Relaxed structures: AgSe

Films of AgSe with (010) faces were cut to different thicknesses. Each has the bulk's composition, and bare surfaces. The in-plane lattice was held at the bulk's, and all atoms relaxed.

AgSe (C2/c), relaxed in LDA (Quantum ESPRESSO):
{"group": "C2/c", "cell": {"a": 6.435, "b": 4.057, "c": 6.431, "beta": 108.54}, "sites": [["Ag", "4d", 0.25, 0.25, 0.5], ["Se", "4e", 0, 0.1677, 0.75]]}

The (010) surface of AgSe (C2/c), 4.1 Å film, relaxed in LDA (Quantum ESPRESSO):
8
Lattice="6.4201 0.0025 0 -2.0385 6.0945 0 0 0 15.7735" pbc="T T F"
Se 1.095 1.524 6.903
Se 3.286 4.573 6.884
Ag -1.015 3.055 7.147
Ag 1.167 6.088 7.147
Ag 2.195 3.056 8.626
Ag 4.377 6.089 8.626
Se 4.305 1.525 8.871
Se 0.076 4.571 8.889

The (010) surface of AgSe (C2/c), 6.2 Å film, relaxed in LDA (Quantum ESPRESSO):
12
Lattice="6.4201 0.0025 0 -2.0385 6.0945 0 0 0 17.8267" pbc="T T F"
Se 1.095 1.524 7.125
Se 3.286 4.573 7.125
Ag 3.459 0.346 7.151
Ag 5.152 2.704 7.151
Se 0.076 4.571 8.388
Ag 0 0 8.913
Ag 2.191 3.048 8.913
Se 4.305 1.525 9.439
Se 1.095 1.524 10.701
Ag -0.771 3.392 10.676
Se 3.286 4.573 10.702
Ag 0.923 5.75 10.676

The (010) surface of AgSe (C2/c), 8.2 Å film, relaxed in LDA (Quantum ESPRESSO):
16
Lattice="6.4201 0.0025 0 -2.0385 6.0945 0 0 0 19.8799" pbc="T T F"
Se 1.095 1.524 7.089
Ag -1.018 3.05 7.146
Se 3.286 4.573 7.088
Ag 1.17 6.093 7.146
Ag 0.001 0 8.861
Ag 2.19 3.048 8.861
Se 4.305 1.525 9.152
Se 0.076 4.571 9.154
Se 1.095 1.524 10.728
Se 3.286 4.573 10.725
Ag 3.211 0.002 11.019
Ag 5.4 3.049 11.019
Ag 2.192 3.051 12.734
Ag 4.38 6.094 12.734
Se 4.305 1.525 12.791
Se 0.076 4.571 12.792
